Monoclinic Cs2KH6N3 from first principles

Cs2KH6N3 was built from CsH2N (Cm) by replacing 33.3% of the Cs by K in an ordered pattern.

Structure relaxed by HSE06 in our DFT code. Relaxed separately: r2SCAN (our DFT code), the hybrid HISS+SOC (our DFT code) and the machine-learned potential PET-OMat-S.

Computing times, on virtual CPUs of a shared AMD EPYC server
Method | k-points | One run
HSE06 (our DFT code) | 6×6×4 | 2 min on 2 CPUs
r2SCAN (our DFT code) | 6×6×4 | 78 s on 1 CPU
revTPSS (VASP) | 6×6×4 | not given
mTASK (VASP) | 6×6×4 | not given
HISS+SOC (our DFT code) | 4×4×3 | 3.4 min on 4 CPUs
PET-OMat-S | n/a | under 1 s on 1 CPU
One run is the wall time to compute the 12-atom cell from scratch, at fixed geometry with those k-points, plus any analysis of its bands, orbitals and charges, which differs between methods. Semilocal runs correct the energies, forces and stresses of HISS+SOC (our DFT code) for a coarse k-mesh, and a single run's time leaves them out.

HISS is a doubly range-separated hybrid on PBE, with exact exchange only at middle range.

The crystal is monoclinic (Cm). Its primitive cell in extended XYZ format, in Å:
12
Lattice="0 4.8174 0 -5.3747 2.4087 -3.7026 -1.9152 0 6.9473" pbc="T T T"
H -5.744 2.409 1.021
H -1.204 2.409 0.809
H -4.808 4.817 4.105
H -1.063 4.817 3.292
H -2.088 2.409 -0.512
H -5.757 4.817 2.824
N -1.294 4.817 4.288
N -2.18 2.409 0.506
N -5.796 4.817 3.847
K -0.049 4.817 -0.005
Cs -3.079 2.409 3.384
Cs -4.188 4.817 -0.143

K has 5 H at 2.73 to 2.91 and 3 N at 2.74 to 2.92 Å.

At 0 K, HSE06 finds it unstable, with imaginary vibration at the zone centre (down to 36i cm⁻¹).

Property | HSE06 | r2SCAN | HISS+SOC | PET-OMat-S
Band gap (eV) | 3.18 | 2.46 | 3.95 | n/a
Formation energy (eV/atom) | −0.331 | −0.394 | n/a | −0.381
Volume per atom (Å³) | 17.84 | 17.15 | 17.28 | 18.17
Harmonic-mean electron mass (m_e) | n/a | 0.423 | 0.440 | n/a

In HSE06 the gap is nearly direct in this ordered cell. mTASK in the program VASP disagrees on the band gap, giving 5.79 eV.